Relaxed structures: CaMgZn2Al

One point defect at a time was put into CaMgZn2Al: Al vacancy; Mg interstitial. The perfect cell has 25 atoms. Its lattice was held, and the atoms relaxed.

CaMgZn2Al (I-4m2), relaxed in r2SCAN+rVV10:
{"group": "I-4m2", "cell": {"a": 4.249, "c": 11.287}, "sites": [["Al", "2c", 0, 0.5, 0.25], ["Ca", "2a", 0, 0, 0], ["Mg", "2d", 0, 0.5, 0.75], ["Zn", "4e", 0, 0, 0.3918]]}

A neutral Al vacancy in CaMgZn2Al (I-4m2), 25-atom cell, relaxed in r2SCAN:
{"group": "I-4", "cell": {"a": 9.522, "c": 11.349}, "sites": [["Al", "8g", 0.1028, 0.1998, 0.7464], ["Ca", "2a", 0, 0, 0], ["Ca", "8g", 0.098, 0.7015, 0.5024], ["Mg", "2d", 0, 0.5, 0.75], ["Mg", "8g", 0.0991, 0.2022, 0.2492], ["Zn", "4e", 0, 0, 0.3917], ["Zn", "8g", 0.0954, 0.7015, 0.8908], ["Zn", "8g", 0.1061, 0.7101, 0.1038]]}

A neutral Al vacancy in CaMgZn2Al (I-4m2), 25-atom cell, relaxed in PBEsol:
{"group": "I-4", "cell": {"a": 9.427, "c": 11.374}, "sites": [["Al", "8g", 0.1021, 0.1992, 0.747], ["Ca", "2a", 0, 0, 0], ["Ca", "8g", 0.0985, 0.7018, 0.5035], ["Mg", "2d", 0, 0.5, 0.75], ["Mg", "8g", 0.0973, 0.2061, 0.2499], ["Zn", "4e", 0, 0, 0.3924], ["Zn", "8g", 0.0966, 0.7028, 0.8901], ["Zn", "8g", 0.105, 0.7087, 0.1018]]}

A neutral Al vacancy in CaMgZn2Al (I-4m2), 25-atom cell, relaxed in r2SCAN+rVV10:
{"group": "I-4", "cell": {"a": 9.501, "c": 11.287}, "sites": [["Al", "8g", 0.1027, 0.1998, 0.7464], ["Ca", "2a", 0, 0, 0], ["Ca", "8g", 0.0982, 0.7014, 0.5022], ["Mg", "2d", 0, 0.5, 0.75], ["Mg", "8g", 0.0991, 0.2024, 0.2492], ["Zn", "4e", 0, 0, 0.3917], ["Zn", "8g", 0.0953, 0.7015, 0.8908], ["Zn", "8g", 0.1056, 0.7092, 0.104]]}

A neutral Mg interstitial in CaMgZn2Al (I-4m2), 25-atom cell, relaxed in r2SCAN:
26
Lattice="-2.1291 6.3873 5.6747 -6.3873 -2.1291 -5.6747 -6.3873 -2.1291 5.6747" pbc="T T T"
Mg -8.523 -2.331 -3.109
Al -6.254 -0.028 -3.105
Mg -8.516 0 -1.794
Zn -6.536 -1.997 -1.279
Zn -10.43 -1.992 -1.24
Zn -6.603 1.992 -1.24
Ca -4.285 -0.003 -0.055
Ca -8.516 0 0.887
Zn -10.557 -2.143 1.211
Zn -6.308 -1.968 1.16
Zn -10.725 1.968 1.16
Zn -6.476 2.143 1.211
Al -4.392 2.157 2.57
Al -8.504 -2.204 2.949
Al -8.529 2.204 2.949
Mg -6.387 4.258 2.863
Mg -10.799 -0.01 2.964
Mg -6.234 0.01 2.964
Zn -8.516 0 4.354
Zn -4.11 4.126 4.396
Ca -6.361 2.132 5.619
Ca -10.673 2.172 5.621
Zn -8.516 0 6.789
Mg -8.51 2.331 8.241
Al -6.387 4.258 8.519
Ca -8.489 4.216 11.296

A neutral Mg interstitial in CaMgZn2Al (I-4m2), 25-atom cell, relaxed in PBEsol:
26
Lattice="-2.108 6.3241 5.6869 -6.3241 -2.108 -5.6869 -6.3241 -2.108 5.6869" pbc="T T T"
Mg -8.438 -2.298 -3.136
Al -6.201 -0.032 -3.131
Mg -8.432 0 -1.758
Zn -6.476 -1.972 -1.273
Zn -10.321 -1.973 -1.238
Zn -6.544 1.973 -1.238
Ca -4.239 0.002 -0.06
Ca -8.432 0 0.912
Zn -10.443 -2.13 1.199
Zn -6.237 -1.938 1.151
Zn -10.627 1.938 1.151
Zn -6.421 2.13 1.199
Al -4.34 2.141 2.556
Mg -6.324 4.216 2.877
Al -8.418 -2.18 2.963
Mg -10.688 -0.019 2.978
Mg -6.176 0.019 2.978
Al -8.447 2.18 2.963
Zn -8.432 0 4.38
Zn -4.065 4.08 4.414
Ca -10.567 2.143 5.626
Ca -6.301 2.106 5.627
Zn -8.432 0 6.799
Mg -8.426 2.298 8.237
Al -6.324 4.216 8.55
Ca -8.405 4.181 11.313

A neutral Mg interstitial in CaMgZn2Al (I-4m2), 25-atom cell, relaxed in r2SCAN+rVV10:
26
Lattice="-2.1245 6.3735 5.6433 -6.3735 -2.1245 -5.6433 -6.3735 -2.1245 5.6433" pbc="T T T"
Mg -8.504 -2.323 -3.096
Al -6.241 -0.028 -3.09
Mg -8.498 0 -1.78
Zn -6.525 -1.99 -1.271
Zn -10.405 -1.987 -1.234
Zn -6.591 1.987 -1.234
Ca -4.277 -0.004 -0.055
Ca -8.498 0 0.885
Zn -10.532 -2.139 1.204
Zn -6.296 -1.962 1.155
Zn -10.7 1.962 1.155
Zn -6.464 2.139 1.204
Al -4.381 2.152 2.554
Al -8.485 -2.202 2.933
Al -8.511 2.202 2.933
Mg -6.373 4.249 2.85
Mg -10.776 -0.012 2.95
Mg -6.219 0.012 2.95
Zn -8.498 0 4.325
Zn -4.098 4.114 4.372
Ca -6.346 2.128 5.588
Ca -10.651 2.167 5.59
Zn -8.498 0 6.747
Mg -8.492 2.323 8.19
Al -6.373 4.249 8.473
Ca -8.469 4.206 11.233
